Computed properties of Mo2NbN3 (P-3m1)

This crystal was built from Zr2NbN3 (P-3m1; itself made from ZrN by substitution) by replacing Zr by Mo.

GPAW relaxed the cell in PBEsol, with GPAW's PBE PAW data sets, plane waves to 850 eV, Gaussian smearing of 0.1 eV. A copy was also relaxed with the machine-learned potential PET-MAD-S 1.6 and AM05 (VASP).

Computing times, on virtual CPUs of a shared server
Method | k-points | One run
PBEsol (GPAW) | 13×13×5 | 2 min on 4 CPUs
AM05 (VASP) | 13×13×5 | not given
rSCAN (VASP) | 13×13×5 | not given
PET-MAD-S 1.6 | n/a | under 1 s on 1 CPU
One run is the wall time to compute the 6-atom cell from scratch, at fixed geometry with those k-points, plus any analysis of its bands, orbitals and charges, which differs between methods.

A machine-learned potential finds that this structure, once disturbed, distorts and gains at least 173 meV per atom. The density of states is a broadened average over interpolated bands, and can be 20% or more from the value at the Fermi level itself.

The crystal is trigonal (P-3m1). Its primitive cell in POSCAR format:
Mo2NbN3
1.0
3.0865 0 0
-1.5433 2.673 0
0 0 7.3193
N Mo Nb
3 2 1
Direct
0.3333 0.6667 0.8337
0 0 0.5
0.6667 0.3333 0.1663
0.6667 0.3333 0.6739
0.3333 0.6667 0.3261
0 0 0

Formation energy (eV/atom): PBEsol gives −0.559, PET-MAD-S 1.6 gives −0.465
Volume per atom (Å³): PBEsol gives 10.06, PET-MAD-S 1.6 gives 10.36, AM05 gives 10.10
Density of states at E_F (states/eV per atom): PBEsol gives 0.58, AM05 gives 0.64

It has no band gap in PBEsol, and the states at the Fermi level are mainly Mo d.

At 0 K, PET-MAD-S 1.6 finds it unstable, with imaginary vibration at the zone centre (down to 135i cm⁻¹).